Relaxed structures: Mg6Zn2CN

Biaxial strain was applied to Mg6Zn2CN in the (100) plane. Positive strain is tensile. The atoms and the rest of the lattice relaxed, so that the only stress is the imposed one.

Mg6Zn2CN (P4/mmm), -1.6% biaxial strain in the (100) plane, relaxed in PBE:
{"group": "Pmmm", "cell": {"a": 4.281, "b": 4.403, "c": 8.571}, "sites": [["C", "1f", 0.5, 0.5, 0], ["Mg", "1b", 0.5, 0, 0], ["Mg", "1d", 0.5, 0, 0.5], ["Mg", "1e", 0, 0.5, 0], ["Mg", "1g", 0, 0.5, 0.5], ["Mg", "2t", 0.5, 0.5, 0.2534], ["N", "1h", 0.5, 0.5, 0.5], ["Zn", "2q", 0, 0, 0.2556]]}

Mg6Zn2CN (P4/mmm), -0.8% biaxial strain in the (100) plane, relaxed in PBE:
{"group": "Pmmm", "cell": {"a": 4.315, "b": 4.376, "c": 8.641}, "sites": [["C", "1f", 0.5, 0.5, 0], ["Mg", "1b", 0.5, 0, 0], ["Mg", "1d", 0.5, 0, 0.5], ["Mg", "1e", 0, 0.5, 0], ["Mg", "1g", 0, 0.5, 0.5], ["Mg", "2t", 0.5, 0.5, 0.2534], ["N", "1h", 0.5, 0.5, 0.5], ["Zn", "2q", 0, 0, 0.2564]]}

Mg6Zn2CN (P4/mmm), +0.8% biaxial strain in the (100) plane, relaxed in PBE:
{"group": "Pmmm", "cell": {"a": 4.326, "b": 4.385, "c": 8.78}, "sites": [["C", "1f", 0.5, 0.5, 0], ["Mg", "1b", 0.5, 0, 0], ["Mg", "1d", 0.5, 0, 0.5], ["Mg", "1e", 0, 0.5, 0], ["Mg", "1g", 0, 0.5, 0.5], ["Mg", "2t", 0.5, 0.5, 0.2533], ["N", "1h", 0.5, 0.5, 0.5], ["Zn", "2q", 0, 0, 0.2577]]}

Mg6Zn2CN (P4/mmm), +1.6% biaxial strain in the (100) plane, relaxed in PBE:
{"group": "Pmmm", "cell": {"a": 4.305, "b": 4.42, "c": 8.85}, "sites": [["C", "1f", 0.5, 0.5, 0], ["Mg", "1b", 0.5, 0, 0], ["Mg", "1d", 0.5, 0, 0.5], ["Mg", "1e", 0, 0.5, 0], ["Mg", "1g", 0, 0.5, 0.5], ["Mg", "2t", 0.5, 0.5, 0.2533], ["N", "1h", 0.5, 0.5, 0.5], ["Zn", "2q", 0, 0, 0.2581]]}

Mg6Zn2CN (P4/mmm), +1.6% biaxial strain in the (100) plane, other dimensions held, relaxed in PBE:
{"group": "Pmmm", "cell": {"a": 4.35, "b": 4.42, "c": 8.85}, "sites": [["C", "1f", 0.5, 0.5, 0], ["Mg", "1b", 0.5, 0, 0], ["Mg", "1d", 0.5, 0, 0.5], ["Mg", "1e", 0, 0.5, 0], ["Mg", "1g", 0, 0.5, 0.5], ["Mg", "2t", 0.5, 0.5, 0.2534], ["N", "1h", 0.5, 0.5, 0.5], ["Zn", "2q", 0, 0, 0.2582]]}
